Relaxed structures: Cd3S2Te

In Cd3S2Te, every Cd atom was replaced by Mg, Zn or Hg. Each began in the structure of Cd3S2Te, and the atoms and the lattice relaxed within its symmetry.

Cd3S2Te (P3m1), relaxed in PBE (our DFT code):
{"group": "P3m1", "cell": {"a": 4.346, "c": 10.708}, "sites": [["Cd", "1a", 0, 0, 0.9754], ["Cd", "1b", "1/3", "2/3", 0.3555], ["Cd", "1c", "2/3", "1/3", 0.6667], ["S", "1a", 0, 0, 0.7372], ["S", "1c", "2/3", "1/3", 0.4265], ["Te", "1b", "1/3", "2/3", 0.0887]]}

Cd3S2Te (P3m1), relaxed in LDA (GPAW):
{"group": "P3m1", "cell": {"a": 4.209, "c": 10.366}, "sites": [["Cd", "1a", 0, 0, 0.9754], ["Cd", "1b", "1/3", "2/3", 0.3555], ["Cd", "1c", "2/3", "1/3", 0.6673], ["S", "1a", 0, 0, 0.7367], ["S", "1c", "2/3", "1/3", 0.426], ["Te", "1b", "1/3", "2/3", 0.0892]]}

Cd3S2Te (P3m1), relaxed in vdW-DF (SIESTA):
{"group": "P3m1", "cell": {"a": 4.445, "c": 10.96}, "sites": [["Cd", "1a", 0, 0, 0.9752], ["Cd", "1b", "1/3", "2/3", 0.3559], ["Cd", "1c", "2/3", "1/3", 0.6665], ["S", "1a", 0, 0, 0.7369], ["S", "1c", "2/3", "1/3", 0.4268], ["Te", "1b", "1/3", "2/3", 0.0887]]}

Mg3S2Te (P3m1), relaxed in PBE (our DFT code):
{"group": "P3m1", "cell": {"a": 4.205, "c": 10.389}, "sites": [["Mg", "1a", 0, 0, 0.9722], ["Mg", "1b", "1/3", "2/3", 0.3593], ["Mg", "1c", "2/3", "1/3", 0.6658], ["S", "1a", 0, 0, 0.735], ["S", "1c", "2/3", "1/3", 0.4284], ["Te", "1b", "1/3", "2/3", 0.0894]]}

Zn3S2Te (P3m1), relaxed in PBE (our DFT code):
{"group": "P3m1", "cell": {"a": 4.027, "c": 9.878}, "sites": [["S", "1a", 0, 0, 0.7379], ["S", "1c", "2/3", "1/3", 0.4277], ["Te", "1b", "1/3", "2/3", 0.0869], ["Zn", "1a", 0, 0, 0.9746], ["Zn", "1b", "1/3", "2/3", 0.3562], ["Zn", "1c", "2/3", "1/3", 0.6668]]}

Zn3S2Te (P3m1), relaxed in LDA (GPAW):
{"group": "P3m1", "cell": {"a": 3.904, "c": 9.584}, "sites": [["S", "1a", 0, 0, 0.7374], ["S", "1c", "2/3", "1/3", 0.4273], ["Te", "1b", "1/3", "2/3", 0.0874], ["Zn", "1a", 0, 0, 0.9743], ["Zn", "1b", "1/3", "2/3", 0.3565], ["Zn", "1c", "2/3", "1/3", 0.6672]]}

Hg3S2Te (P3m1), relaxed in PBE (our DFT code):
{"group": "P3m1", "cell": {"a": 4.386, "c": 10.815}, "sites": [["Hg", "1a", 0, 0, 0.9755], ["Hg", "1b", "1/3", "2/3", 0.3538], ["Hg", "1c", "2/3", "1/3", 0.6667], ["S", "1a", 0, 0, 0.7389], ["S", "1c", "2/3", "1/3", 0.4264], ["Te", "1b", "1/3", "2/3", 0.0886]]}

Hg3S2Te (P3m1), relaxed in vdW-DF (SIESTA):
{"group": "P3m1", "cell": {"a": 4.498, "c": 11.077}, "sites": [["Hg", "1a", 0, 0, 0.9749], ["Hg", "1b", "1/3", "2/3", 0.3555], ["Hg", "1c", "2/3", "1/3", 0.6667], ["S", "1a", 0, 0, 0.7376], ["S", "1c", "2/3", "1/3", 0.4262], ["Te", "1b", "1/3", "2/3", 0.089]]}

Hg3S2Te (P3m1), held on the lattice of Cd3S2Te, relaxed in PBE (our DFT code):
{"group": "P3m1", "cell": {"a": 4.346, "c": 10.708}, "sites": [["Hg", "1a", 0, 0, 0.975], ["Hg", "1b", "1/3", "2/3", 0.3545], ["Hg", "1c", "2/3", "1/3", 0.6672], ["S", "1a", 0, 0, 0.738], ["S", "1c", "2/3", "1/3", 0.4261], ["Te", "1b", "1/3", "2/3", 0.0892]]}

Hg3S2Te (P3m1), held on the lattice of Cd3S2Te, relaxed in LDA (GPAW):
{"group": "P3m1", "cell": {"a": 4.209, "c": 10.366}, "sites": [["Hg", "1a", 0, 0, 0.9749], ["Hg", "1b", "1/3", "2/3", 0.3548], ["Hg", "1c", "2/3", "1/3", 0.6683], ["S", "1a", 0, 0, 0.7368], ["S", "1c", "2/3", "1/3", 0.4255], ["Te", "1b", "1/3", "2/3", 0.0898]]}
